Relaxed structures: Nb3Sb2Te5

In Nb3Sb2Te5, one Sb atom in 8 was replaced by Sn or Pb. All runs used one cell of 40 atoms, in which the atoms and the lattice relaxed.

Nb3Sb2Te5 (I-43m), relaxed in r2SCAN (our DFT code):
{"group": "I-43m", "cell": {"a": 9.895}, "sites": [["Nb", "12e", 0, 0, 0.3428], ["Sb", "8c", 0.1659, 0.1659, 0.8341], ["Te", "8c", 0.1631, 0.1631, 0.1631], ["Te", "12d", 0, 0.25, 0.5]]}

Nb3Sb2Te5 (I-43m), relaxed in PBEsol (our DFT code):
{"group": "I-43m", "cell": {"a": 9.776}, "sites": [["Nb", "12e", 0, 0, 0.343], ["Sb", "8c", 0.1663, 0.1663, 0.8337], ["Te", "8c", 0.1627, 0.1627, 0.1627], ["Te", "12d", 0, 0.25, 0.5]]}

Nb3Sb2Te5 (I-43m), relaxed in vdW-DF2 (VASP):
{"group": "I-43m", "cell": {"a": 10.276}, "sites": [["Nb", "12e", 0, 0, 0.3426], ["Sb", "8c", 0.1652, 0.1652, 0.8348], ["Te", "8c", 0.1632, 0.1632, 0.1632], ["Te", "12d", 0, 0.25, 0.5]]}

Nb3Sb2Te5 (I-43m), relaxed in r2SCAN+rVV10 (our DFT code):
{"group": "I-43m", "cell": {"a": 9.855}, "sites": [["Nb", "12e", 0, 0, 0.3428], ["Sb", "8c", 0.1661, 0.1661, 0.8339], ["Te", "8c", 0.1631, 0.1631, 0.1631], ["Te", "12d", 0, 0.25, 0.5]]}

Nb3Sb2Te5 (I-43m), relaxed in B3LYP (our DFT code):
{"group": "I-43m", "cell": {"a": 10.007}, "sites": [["Nb", "12e", 0, 0, 0.3431], ["Sb", "8c", 0.1658, 0.1658, 0.8342], ["Te", "8c", 0.1641, 0.1641, 0.1641], ["Te", "12d", 0, 0.25, 0.5]]}

Sn substituting for Sb in Nb3Sb2Te5 (I-43m), 1 in 8, spin-polarized, relaxed in r2SCAN (our DFT code):
{"group": "R3m", "cell": {"a": 13.993, "c": 17.15}, "sites": [["Nb", "9b", 0.1012, 0.5506, 0.5535], ["Nb", "9b", 0.1046, 0.5523, 0.0525], ["Nb", "9b", 0.219, 0.438, 0.2805], ["Nb", "9b", 0.2194, 0.4388, 0.781], ["Sb", "3a", 0, 0, 0.3338], ["Sb", "9b", 0.1107, 0.5554, 0.7227], ["Sb", "9b", 0.111, 0.5555, 0.2217], ["Sn", "3a", 0, 0, 0.831], ["Te", "3a", 0, 0, 0.163], ["Te", "3a", 0, 0, 0.6609], ["Te", "9b", 0.2146, 0.1073, 0.9453], ["Te", "9b", 0.2167, 0.1084, 0.4458], ["Te", "18c", 0.0002, 0.2492, 0.7502], ["Te", "18c", 0.0005, 0.2499, 0.2502]]}

Sn substituting for Sb in Nb3Sb2Te5 (I-43m), 1 in 8, spin-polarized, relaxed in PBEsol (our DFT code) (doubtful):
{"group": "R3m", "cell": {"a": 13.832, "c": 16.926}, "sites": [["Nb", "9b", 0.1014, 0.5507, 0.5533], ["Nb", "9b", 0.1046, 0.5523, 0.0527], ["Nb", "9b", 0.2189, 0.4378, 0.2806], ["Nb", "9b", 0.2194, 0.4388, 0.7806], ["Sb", "3a", 0, 0, 0.3336], ["Sb", "9b", 0.1098, 0.5549, 0.2224], ["Sb", "9b", 0.1099, 0.555, 0.7226], ["Sn", "3a", 0, 0, 0.8321], ["Te", "3a", 0, 0, 0.1617], ["Te", "3a", 0, 0, 0.6601], ["Te", "9b", 0.2137, 0.1069, 0.9454], ["Te", "9b", 0.2162, 0.1081, 0.4461], ["Te", "18c", 0.0002, 0.2493, 0.7503], ["Te", "18c", 0.0004, 0.2498, 0.2501]]}

Sn substituting for Sb in Nb3Sb2Te5 (I-43m), 1 in 8, spin-polarized, relaxed in vdW-DF2 (VASP):
{"group": "R3m", "cell": {"a": 14.536, "c": 17.813}, "sites": [["Nb", "9b", 0.1006, 0.5503, 0.5536], ["Nb", "9b", 0.1046, 0.5523, 0.0526], ["Nb", "9b", 0.2191, 0.4382, 0.2804], ["Nb", "9b", 0.2196, 0.4392, 0.7809], ["Sb", "3a", 0, 0, 0.3347], ["Sb", "9b", 0.1107, 0.2215, 0.5548], ["Sb", "9b", 0.1109, 0.2217, 0.0558], ["Sn", "3a", 0, 0, 0.8317], ["Te", "3a", 0, 0, 0.1633], ["Te", "3a", 0, 0, 0.6608], ["Te", "9b", 0.2147, 0.1074, 0.9451], ["Te", "9b", 0.2171, 0.1086, 0.4458], ["Te", "18c", 0.0003, 0.2494, 0.7501], ["Te", "18c", 0.0005, 0.2499, 0.2503]]}

Sn substituting for Sb in Nb3Sb2Te5 (I-43m), 1 in 8, spin-polarized, relaxed in r2SCAN+rVV10 (our DFT code):
{"group": "R3m", "cell": {"a": 13.937, "c": 17.082}, "sites": [["Nb", "9b", 0.1014, 0.5507, 0.5534], ["Nb", "9b", 0.1046, 0.5523, 0.0526], ["Nb", "9b", 0.219, 0.438, 0.2805], ["Nb", "9b", 0.2194, 0.4388, 0.7809], ["Sb", "3a", 0, 0, 0.3339], ["Sb", "9b", 0.1105, 0.5553, 0.7227], ["Sb", "9b", 0.1106, 0.5553, 0.2218], ["Sn", "3a", 0, 0, 0.8307], ["Te", "3a", 0, 0, 0.1631], ["Te", "3a", 0, 0, 0.6606], ["Te", "9b", 0.2145, 0.1073, 0.9453], ["Te", "9b", 0.2167, 0.1084, 0.4459], ["Te", "18c", 0.0002, 0.2492, 0.7502], ["Te", "18c", 0.0004, 0.2499, 0.2502]]}

Sn substituting for Sb in Nb3Sb2Te5 (I-43m), 1 in 8, spin-polarized, relaxed in B3LYP (our DFT code):
{"group": "R3m", "cell": {"a": 14.155, "c": 17.346}, "sites": [["Nb", "9b", 0.1007, 0.5503, 0.5534], ["Nb", "9b", 0.1043, 0.5522, 0.0524], ["Nb", "9b", 0.2187, 0.4375, 0.2807], ["Nb", "9b", 0.2193, 0.4387, 0.781], ["Sb", "3a", 0, 0, 0.334], ["Sb", "9b", 0.1107, 0.5554, 0.7225], ["Sb", "9b", 0.1109, 0.5555, 0.2218], ["Sn", "3a", 0, 0, 0.8308], ["Te", "3a", 0, 0, 0.1639], ["Te", "3a", 0, 0, 0.6612], ["Te", "9b", 0.216, 0.108, 0.9451], ["Te", "9b", 0.2181, 0.1091, 0.4456], ["Te", "18c", 0.0002, 0.2493, 0.7502], ["Te", "18c", 0.0005, 0.2496, 0.2502]]}

Pb substituting for Sb in Nb3Sb2Te5 (I-43m), 1 in 8, spin-polarized, relaxed in r2SCAN (our DFT code):
{"group": "R3m", "cell": {"a": 14.016, "c": 17.162}, "sites": [["Nb", "9b", 0.0986, 0.5493, 0.5541], ["Nb", "9b", 0.1045, 0.5523, 0.0528], ["Nb", "9b", 0.2188, 0.4376, 0.2802], ["Nb", "9b", 0.2197, 0.4393, 0.781], ["Pb", "3a", 0, 0, 0.8285], ["Sb", "3a", 0, 0, 0.3344], ["Sb", "9b", 0.1094, 0.5547, 0.222], ["Sb", "9b", 0.1103, 0.5552, 0.7232], ["Te", "3a", 0, 0, 0.163], ["Te", "3a", 0, 0, 0.6548], ["Te", "9b", 0.2138, 0.1069, 0.9456], ["Te", "9b", 0.2168, 0.1084, 0.4459], ["Te", "18c", 0.0005, 0.2496, 0.7504], ["Te", "18c", 0.0008, 0.2496, 0.2504]]}

Pb substituting for Sb in Nb3Sb2Te5 (I-43m), 1 in 8, spin-polarized, relaxed in PBEsol (our DFT code):
{"group": "R3m", "cell": {"a": 13.852, "c": 16.936}, "sites": [["Nb", "9b", 0.0991, 0.5495, 0.5538], ["Nb", "9b", 0.1045, 0.5522, 0.0529], ["Nb", "9b", 0.2187, 0.4374, 0.2804], ["Nb", "9b", 0.2196, 0.4391, 0.7809], ["Pb", "3a", 0, 0, 0.8291], ["Sb", "3a", 0, 0, 0.3342], ["Sb", "9b", 0.1086, 0.5543, 0.2225], ["Sb", "9b", 0.1097, 0.5548, 0.7231], ["Te", "3a", 0, 0, 0.1619], ["Te", "3a", 0, 0, 0.6542], ["Te", "9b", 0.2131, 0.1066, 0.9457], ["Te", "9b", 0.2162, 0.1081, 0.4461], ["Te", "18c", 0.0004, 0.2498, 0.7504], ["Te", "18c", 0.0007, 0.2495, 0.2504]]}

Pb substituting for Sb in Nb3Sb2Te5 (I-43m), 1 in 8, spin-polarized, relaxed in vdW-DF2 (VASP):
{"group": "R3m", "cell": {"a": 14.558, "c": 17.831}, "sites": [["Nb", "9b", 0.0973, 0.5486, 0.5544], ["Nb", "9b", 0.1045, 0.5522, 0.0528], ["Nb", "9b", 0.219, 0.4379, 0.2801], ["Nb", "9b", 0.2199, 0.4398, 0.781], ["Pb", "3a", 0, 0, 0.8289], ["Sb", "3a", 0, 0, 0.3351], ["Sb", "9b", 0.1102, 0.5551, 0.2215], ["Sb", "9b", 0.1111, 0.2222, 0.0563], ["Te", "3a", 0, 0, 0.1635], ["Te", "3a", 0, 0, 0.6553], ["Te", "9b", 0.2136, 0.1068, 0.9453], ["Te", "9b", 0.2171, 0.1086, 0.4459], ["Te", "18c", 0.0006, 0.2497, 0.7503], ["Te", "18c", 0.001, 0.2496, 0.2505]]}

Pb substituting for Sb in Nb3Sb2Te5 (I-43m), 1 in 8, spin-polarized, relaxed in r2SCAN+rVV10 (our DFT code):
{"group": "R3m", "cell": {"a": 13.959, "c": 17.093}, "sites": [["Nb", "9b", 0.0989, 0.5495, 0.554], ["Nb", "9b", 0.1045, 0.5523, 0.0528], ["Nb", "9b", 0.2188, 0.4376, 0.2803], ["Nb", "9b", 0.2196, 0.4393, 0.7811], ["Pb", "3a", 0, 0, 0.8282], ["Sb", "3a", 0, 0, 0.3342], ["Sb", "9b", 0.1091, 0.5546, 0.2221], ["Sb", "9b", 0.1101, 0.555, 0.7232], ["Te", "3a", 0, 0, 0.163], ["Te", "3a", 0, 0, 0.6548], ["Te", "9b", 0.2137, 0.1068, 0.9456], ["Te", "9b", 0.2167, 0.1083, 0.4459], ["Te", "18c", 0.0005, 0.2496, 0.7503], ["Te", "18c", 0.0008, 0.2496, 0.2504]]}

Pb substituting for Sb in Nb3Sb2Te5 (I-43m), 1 in 8, spin-polarized, relaxed in B3LYP (our DFT code):
{"group": "R3m", "cell": {"a": 14.179, "c": 17.36}, "sites": [["Nb", "9b", 0.0981, 0.549, 0.5539], ["Nb", "9b", 0.1042, 0.5521, 0.0527], ["Nb", "9b", 0.2186, 0.4371, 0.2804], ["Nb", "9b", 0.2196, 0.4391, 0.7811], ["Pb", "3a", 0, 0, 0.8289], ["Sb", "3a", 0, 0, 0.3343], ["Sb", "9b", 0.1098, 0.5549, 0.2219], ["Sb", "9b", 0.1104, 0.5552, 0.7229], ["Te", "3a", 0, 0, 0.1639], ["Te", "3a", 0, 0, 0.6565], ["Te", "9b", 0.2156, 0.1078, 0.9453], ["Te", "9b", 0.2183, 0.1091, 0.4456], ["Te", "18c", 0.0005, 0.2497, 0.7504], ["Te", "18c", 0.0008, 0.2493, 0.2504]]}
